Relaxed structures: LuMoO4Cl

Films of LuMoO4Cl were cut with (001) or (010) faces. Each has the bulk's composition, and bare surfaces. The in-plane lattice was held at the bulk's, and all atoms relaxed.

LuMoO4Cl (P-1), relaxed in HSE06:
{"group": "P-1", "cell": {"a": 5.922, "b": 6.444, "c": 6.896, "alpha": 73.92, "beta": 77.71, "gamma": 71.08}, "sites": [["Cl", "2i", 0.0057, 0.032, 0.7255], ["Lu", "2i", 0.243, 0.1995, 0.3666], ["Mo", "2i", 0.3748, 0.3573, 0.7675], ["O", "2i", 0.0954, 0.5216, 0.6937], ["O", "2i", 0.3451, 0.2516, 0.0286], ["O", "2i", 0.4287, 0.4763, 0.2963], ["O", "2i", 0.4756, 0.1348, 0.6304]]}

LuMoO4Cl (P-1), relaxed in PBEsol:
{"group": "P-1", "cell": {"a": 5.868, "b": 6.443, "c": 6.826, "alpha": 73.6, "beta": 77.29, "gamma": 71.12}, "sites": [["Cl", "2i", 0.0002, 0.0329, 0.7284], ["Lu", "2i", 0.241, 0.1987, 0.3709], ["Mo", "2i", 0.3789, 0.356, 0.7656], ["O", "2i", 0.0929, 0.5231, 0.6964], ["O", "2i", 0.352, 0.2497, 0.0323], ["O", "2i", 0.4194, 0.4762, 0.3039], ["O", "2i", 0.4755, 0.1301, 0.6296]]}

LuMoO4Cl (P-1), relaxed in r2SCAN+SOC:
{"group": "P-1", "cell": {"a": 5.875, "b": 6.465, "c": 6.847, "alpha": 73.77, "beta": 77.58, "gamma": 70.9}, "sites": [["Cl", "2i", 0.0071, 0.0283, 0.7296], ["Lu", "2i", 0.2415, 0.1999, 0.3692], ["Mo", "2i", 0.3799, 0.3554, 0.7669], ["O", "2i", 0.094, 0.521, 0.6955], ["O", "2i", 0.3537, 0.2478, 0.032], ["O", "2i", 0.4205, 0.4774, 0.3005], ["O", "2i", 0.4789, 0.1328, 0.6279]]}

The (001) surface of LuMoO4Cl (P-1), 13.0 Å film, relaxed in HSE06:
28
Lattice="6.4479 -0.011 0 -1.909 5.5994 0 0 0 24.2924" pbc="T T F"
Cl -1.79 5.533 4.671
Lu 5.565 1.073 6.556
O 3.747 2.226 6.595
O 0.84 2.498 6.698
O 2.553 4.792 7.05
Mo 2.372 3.077 7.317
O 6.067 0.908 8.698
O 2.408 2.774 9.041
Mo 5.821 0.904 10.417
Cl 0.346 4.454 10.651
O 4.488 1.952 10.794
O 3.536 4.889 10.947
Lu 2.484 2.945 11.236
O 0.866 1.388 11.305
O 3.016 1.398 12.987
Lu -0.512 5.44 13.056
O 4.885 3.485 13.345
O 5.841 0.822 13.498
Cl 1.626 3.93 13.641
Mo 4.509 1.87 13.876
O 1.473 0.011 15.252
O 4.262 1.866 15.594
Mo -0.4 5.308 16.976
O -0.581 3.592 17.242
O 3.042 0.287 17.595
O 0.135 0.559 17.697
Lu 4.764 1.701 17.736
Cl 3.762 2.852 19.622

The (001) surface of LuMoO4Cl (P-1), 13.0 Å film, relaxed in PBEsol:
28
Lattice="6.4428 -0.0001 0 -1.8982 5.5519 0 0 0 24.2924" pbc="T T F"
Cl -1.85 5.498 4.759
Lu 5.518 1.129 6.613
O 3.711 2.267 6.603
O 0.782 2.529 6.732
O 2.507 4.835 7.129
Mo 2.331 3.1 7.363
O 6.071 0.939 8.712
O 2.381 2.753 9.092
Mo 5.817 0.928 10.444
Cl 0.342 4.408 10.663
O 4.473 1.988 10.824
O 3.526 4.85 10.958
O 0.884 1.386 11.333
Lu 2.48 2.934 11.269
O 2.999 1.384 12.959
Lu -0.495 5.388 13.024
O 4.902 3.471 13.335
O 5.853 0.782 13.468
Cl 1.643 3.913 13.629
Mo 4.509 1.841 13.848
O 1.502 0.017 15.201
O 4.255 1.831 15.58
Mo -0.346 5.222 16.93
O -0.522 3.486 17.163
O 3.101 0.241 17.56
O 0.172 0.503 17.69
Lu 4.808 1.641 17.679
Cl 3.835 2.824 19.534

The (001) surface of LuMoO4Cl (P-1), 13.0 Å film, relaxed in r2SCAN:
28
Lattice="6.4656 -0.0127 0 -1.9158 5.5631 0 0 0 24.2924" pbc="T T F"
Cl -1.789 5.445 4.782
Lu 5.571 1.111 6.596
O 3.753 2.256 6.598
O 0.822 2.525 6.708
O 2.54 4.823 7.135
Mo 2.367 3.086 7.351
O 6.101 0.955 8.709
O 2.406 2.724 9.078
Mo 5.841 0.926 10.438
Cl 0.35 4.432 10.639
O 4.498 1.979 10.827
O 3.545 4.854 10.947
O 0.879 1.395 11.335
Lu 2.494 2.933 11.257
O 3.012 1.371 12.958
Lu -0.518 5.396 13.035
O 4.896 3.462 13.345
O 5.859 0.774 13.465
Cl 1.626 3.897 13.653
Mo 4.516 1.827 13.855
O 1.485 0.042 15.215
O 4.256 1.798 15.584
Mo -0.391 5.243 16.941
O -0.564 3.506 17.157
O 3.069 0.241 17.585
O 0.138 0.51 17.695
Lu 4.786 1.643 17.697
Cl 3.765 2.884 19.51

The (001) surface of LuMoO4Cl (P-1), 13.0 Å film, relaxed in r2SCAN+SOC:
28
Lattice="6.4627 -0.0114 0 -1.9137 5.5584 0 0 0 24.2924" pbc="T T F"
Cl -1.767 5.422 4.794
Lu 5.578 1.101 6.597
O 3.761 2.244 6.6
O 0.83 2.513 6.705
O 2.547 4.811 7.134
Mo 2.374 3.074 7.351
O 6.1 0.953 8.709
O 2.408 2.715 9.078
Mo 5.839 0.925 10.438
Cl 0.352 4.428 10.638
O 4.497 1.979 10.827
O 3.544 4.849 10.947
O 0.879 1.394 11.336
Lu 2.493 2.929 11.255
O 3.012 1.371 12.957
Lu -0.516 5.394 13.037
O 4.896 3.463 13.345
O 5.856 0.775 13.466
Cl 1.625 3.895 13.654
Mo 4.515 1.828 13.855
O 1.482 0.05 15.214
O 4.253 1.801 15.584
Mo -0.397 5.249 16.941
O -0.57 3.512 17.158
O 3.06 0.252 17.587
O 0.129 0.521 17.692
Lu 4.775 1.652 17.696
Cl 3.744 2.902 19.499

The (010) surface of LuMoO4Cl (P-1), 11.9 Å film, relaxed in HSE06:
28
Lattice="5.9159 0.0241 0 -1.4856 6.7337 0 0 0 24.4771" pbc="T T F"
Cl 5.091 2.947 5.764
O 2.189 4.435 7.202
O 3.222 0.522 7.574
Lu 3.47 2.653 7.55
Mo 1.841 5.688 8.371
O 4.952 2.703 9.137
O 1.869 2.607 9.165
O 0.36 5.402 9.281
O 3.211 5.649 9.457
Mo 0.459 2.467 10.148
O 0.497 0.873 10.819
Lu -1.17 5.411 11.035
O 0.426 3.73 11.433
Cl 3.484 3.249 11.964
Cl 2.673 6.339 12.514
O -0.184 5.833 13.044
Lu 1.412 4.152 13.442
O 1.23 1.956 13.658
Mo 1.268 0.362 14.329
O 2.947 3.938 15.021
O -0.119 4.161 15.196
O 2.691 0.15 15.34
O 5.773 0.247 15.312
Mo 4.316 3.899 16.106
Lu 4.173 0.2 16.927
O 4.421 2.332 16.903
O 3.968 5.152 17.275
Cl 1.066 6.64 18.713

The (010) surface of LuMoO4Cl (P-1), 11.9 Å film, relaxed in PBEsol:
28
Lattice="5.8675 -0.0006 0 -1.5012 6.659 0 0 0 24.4771" pbc="T T F"
Cl 5.118 2.886 5.849
O 2.166 4.332 7.153
O 3.147 0.482 7.573
Lu 3.446 2.587 7.564
Mo 1.781 5.556 8.362
O 1.88 2.616 9.169
O 4.878 2.606 9.162
O 0.286 5.238 9.274
O 3.151 5.544 9.467
Mo 0.462 2.438 10.165
O 0.54 0.823 10.819
Lu -1.192 5.309 11.032
O 0.4 3.689 11.474
Cl 3.416 3.173 11.976
Cl 2.651 6.273 12.501
O -0.2 5.758 13.003
Lu 1.391 4.139 13.445
O 1.161 1.965 13.658
Mo 1.239 0.35 14.312
O 2.916 3.903 15.01
O -0.086 4.209 15.203
O 2.69 0.182 15.315
O 5.688 0.171 15.308
Mo 4.287 3.89 16.115
Lu 4.123 0.201 16.913
O 4.421 2.306 16.905
O 3.901 5.115 17.324
Cl 0.949 6.56 18.628

The (010) surface of LuMoO4Cl (P-1), 11.9 Å film, relaxed in r2SCAN:
28
Lattice="5.8837 0.0084 0 -1.4952 6.6847 0 0 0 24.4771" pbc="T T F"
Cl 5.2 2.92 5.867
O 2.201 4.379 7.14
O 3.187 0.506 7.562
Lu 3.479 2.62 7.556
Mo 1.814 5.603 8.345
O 1.895 2.633 9.153
O 4.911 2.626 9.172
O 0.318 5.288 9.252
O 3.188 5.571 9.447
Mo 0.487 2.446 10.159
O 0.576 0.836 10.821
Lu -1.174 5.343 11.022
O 0.428 3.713 11.453
Cl 3.455 3.187 11.997
Cl 2.643 6.309 12.48
O -0.213 5.774 13.024
Lu 1.389 4.145 13.455
O 1.134 1.966 13.656
Mo 1.223 0.356 14.318
O 2.91 3.925 15.03
O -0.103 4.2 15.225
O 2.683 0.185 15.305
O 5.699 0.178 15.324
Mo 4.284 3.893 16.132
Lu 4.115 0.191 16.921
O 4.407 2.305 16.915
O 3.897 5.117 17.337
Cl 0.898 6.575 18.61

The (010) surface of LuMoO4Cl (P-1), 11.9 Å film, relaxed in r2SCAN+SOC:
28
Lattice="5.8787 0.0119 0 -1.49 6.6836 0 0 0 24.4771" pbc="T T F"
Cl 5.204 2.929 5.877
O 2.205 4.381 7.143
O 3.185 0.51 7.561
Lu 3.477 2.622 7.557
Mo 1.816 5.607 8.346
O 1.896 2.633 9.153
O 4.908 2.628 9.173
O 0.32 5.291 9.252
O 3.188 5.577 9.45
Mo 0.489 2.446 10.16
O 0.577 0.837 10.824
Lu -1.17 5.343 11.023
O 0.431 3.716 11.452
Cl 3.456 3.19 11.996
Cl 2.643 6.309 12.481
O -0.211 5.772 13.025
Lu 1.39 4.144 13.454
O 1.133 1.967 13.653
Mo 1.222 0.357 14.317
O 2.911 3.922 15.027
O -0.099 4.196 15.226
O 2.681 0.187 15.304
O 5.693 0.182 15.324
Mo 4.283 3.892 16.131
Lu 4.111 0.193 16.92
O 4.404 2.305 16.916
O 3.894 5.118 17.334
Cl 0.895 6.57 18.6
